Relaxed structures: CaAgGaSb2

Biaxial strain was applied to CaAgGaSb2 in the (10-10) plane. Positive strain is tensile. Indices refer to the conventional cell of the ordered crystal (P3m1). The atoms and the rest of the lattice relaxed, so that the only stress is the imposed one.

CaAgGaSb2 (P3m1), -1% biaxial strain in the (10-10) plane, relaxed in PBEsol (VASP):
{"group": "Cm", "cell": {"a": 7.951, "b": 4.482, "c": 7.287, "beta": 90.16}, "sites": [["Ag", "2a", 0.1611, 0.5, 0.3514], ["Ca", "2a", 0.0011, 0, 0.0238], ["Ga", "2a", 0.3377, 0, 0.6174], ["Sb", "2a", 0.1686, 0.5, 0.7572], ["Sb", "2a", 0.3315, 0, 0.2502]]}

CaAgGaSb2 (P3m1), -0.5% biaxial strain in the (10-10) plane, relaxed in PBEsol (VASP):
{"group": "Cm", "cell": {"a": 7.888, "b": 4.504, "c": 7.324, "beta": 90.25}, "sites": [["Ag", "2a", 0.1652, 0.5, 0.3523], ["Ca", "2a", 0.0004, 0, 0.0244], ["Ga", "2a", 0.3344, 0, 0.6164], ["Sb", "2a", 0.1668, 0.5, 0.7564], ["Sb", "2a", 0.3332, 0, 0.2505]]}

CaAgGaSb2 (P3m1), +0.5% biaxial strain in the (10-10) plane, relaxed in PBEsol (VASP):
{"group": "Cm", "cell": {"a": 7.795, "b": 4.55, "c": 7.397, "beta": 90.24}, "sites": [["Ag", "2a", 0.3319, 0, 0.3531], ["Ca", "2a", 0.0004, 0, 0.0252], ["Ga", "2a", 0.1676, 0.5, 0.615], ["Sb", "2a", 0.1666, 0.5, 0.2517], ["Sb", "2a", 0.3335, 0, 0.755]]}

CaAgGaSb2 (P3m1), +1% biaxial strain in the (10-10) plane, relaxed in PBEsol (VASP):
{"group": "Cm", "cell": {"a": 7.753, "b": 4.572, "c": 7.434, "beta": 90.51}, "sites": [["Ag", "2a", 0.3307, 0, 0.3535], ["Ca", "2a", 0.0008, 0, 0.0257], ["Ga", "2a", 0.1683, 0.5, 0.6143], ["Sb", "2a", 0.1667, 0.5, 0.2523], ["Sb", "2a", 0.3334, 0, 0.7542]]}

CaAgGaSb2 (P3m1), +1% biaxial strain in the (10-10) plane, other dimensions held, relaxed in PBEsol (VASP):
{"group": "Cm", "cell": {"a": 7.841, "b": 4.572, "c": 7.434, "beta": 90.0}, "sites": [["Ag", "2a", 0.3278, 0, 0.3498], ["Ca", "2a", 0.4994, 0.5, 0.0266], ["Ga", "2a", 0.172, 0.5, 0.6158], ["Sb", "2a", 0.163, 0.5, 0.2538], ["Sb", "2a", 0.3377, 0, 0.7539]]}
